Relaxed structures: ZnCN2

In ZnCN2, every N atom was replaced by P or As. Each began in the structure of ZnCN2, and the atoms and the lattice relaxed within its symmetry.

ZnCN2 (R-3m), relaxed in PBEsol+D3(BJ) (VASP):
{"group": "R-3m", "cell": {"a": 3.195, "c": 13.988}, "sites": [["C", "3b", 0, 0, 0.5], ["N", "6c", 0, 0, 0.4119], ["Zn", "3a", 0, 0, 0]]}

ZnCN2 (R-3m), relaxed in LAK (VASP):
{"group": "R-3m", "cell": {"a": 3.285, "c": 14.07}, "sites": [["C", "3b", 0, 0, 0.5], ["N", "6c", 0, 0, 0.4125], ["Zn", "3a", 0, 0, 0]]}

ZnCP2 (R-3m), relaxed in PBEsol (GPAW):
{"group": "R-3m", "cell": {"a": 3.813, "c": 16.984}, "sites": [["C", "3b", 0, 0, 0.5], ["P", "6c", 0, 0, 0.4032], ["Zn", "3a", 0, 0, 0]]}

ZnCP2 (R-3m), relaxed in PBEsol+D3(BJ) (VASP):
{"group": "R-3m", "cell": {"a": 3.73, "c": 17.005}, "sites": [["C", "3b", 0, 0, 0.5], ["P", "6c", 0, 0, 0.4039], ["Zn", "3a", 0, 0, 0]]}

ZnCP2 (R-3m), relaxed in LAK (VASP):
{"group": "R-3m", "cell": {"a": 3.973, "c": 17.019}, "sites": [["C", "3b", 0, 0, 0.5], ["P", "6c", 0, 0, 0.404], ["Zn", "3a", 0, 0, 0]]}

ZnCAs2 (R-3m), relaxed in PBEsol (GPAW):
{"group": "R-3m", "cell": {"a": 3.991, "c": 17.967}, "sites": [["As", "6c", 0, 0, 0.4014], ["C", "3b", 0, 0, 0.5], ["Zn", "3a", 0, 0, 0]]}

ZnCAs2 (R-3m), relaxed in PBEsol+D3(BJ) (VASP):
{"group": "R-3m", "cell": {"a": 3.887, "c": 18.06}, "sites": [["As", "6c", 0, 0, 0.4025], ["C", "3b", 0, 0, 0.5], ["Zn", "3a", 0, 0, 0]]}

ZnCAs2 (R-3m), relaxed in LAK (VASP):
{"group": "R-3m", "cell": {"a": 4.168, "c": 18.019}, "sites": [["As", "6c", 0, 0, 0.402], ["C", "3b", 0, 0, 0.5], ["Zn", "3a", 0, 0, 0]]}
